Computed properties of Ca4GeSi3 (Pmm2)

Ca4GeSi3 was modelled from Ba4GeSi3 (Pmm2) by replacing Ba by Ca.

Our DFT code relaxed the cell in PBEsol, with our DFT code's soft PAW datasets, plane waves to 420 eV, Gaussian smearing of 0.1 eV. A copy was also relaxed with the hybrid HSE06 (our DFT code), the machine-learned potential PET-OMat-S and r2SCAN (our DFT code).

Computing times, on virtual CPUs of a shared AMD EPYC server
Method | k-points | One run
PBEsol (our DFT code) | 9×8×3 | 38 s on 1 CPU
r2SCAN (our DFT code) | 9×8×3 | 61 s on 1 CPU
r2SCAN-L (VASP) | 9×8×3 | not given
HSE06 (our DFT code) | 7×7×3 | 73 s on 4 CPUs
PET-OMat-S | n/a | 3.6 s on 1 CPU
One run is the wall time to compute the 8-atom cell from scratch, at fixed geometry with those k-points, plus any analysis of its bands, orbitals and charges, which differs between methods.

HSE06 tends to make a metal's bands too wide and its moments too large, so a GGA is often nearer to measurement. The density of states is a broadened average over interpolated bands, and can be 20% or more from the value at the Fermi level itself.

{"space_group": "Pmm2 (No. 25)", "abc_angstrom": [3.889, 4.477, 10.682], "angles": [90, 90, 90], "sites": [["Si", "1b", 0, 0.5, 0.2057], ["Si", "1c", 0.5, 0, 0.5647], ["Si", "1d", 0.5, 0.5, 0.0678], ["Ge", "1a", 0, 0, 0.7103], ["Ca", "1a", 0, 0, 0.9996], ["Ca", "1b", 0, 0.5, 0.4967], ["Ca", "1c", 0.5, 0, 0.2762], ["Ca", "1d", 0.5, 0.5, 0.7764]]}

Property | PBEsol | HSE06 | PET-OMat-S | r2SCAN
Formation energy (eV/atom) | −0.616 | −0.568 | −0.568 | −0.643
Volume per atom (Å³) | 23.25 | 23.99 | 24.12 | 23.92
Bulk modulus (GPa) | 55 | n/a | 50 | 56
Density of states at E_F (states/eV per atom) | 0.45 | 0.30 | n/a | 0.36
Shear modulus (GPa) | 40 | n/a | 37 | 41
Debye temperature from elasticity (K) | 431 | n/a | 417 | 441
Highest phonon at Γ (cm⁻¹) | 376 | n/a | 368 | 371

It has no band gap in PBEsol. It has none in HSE06 either.

At 0 K, PBEsol finds no imaginary vibration at the zone centre.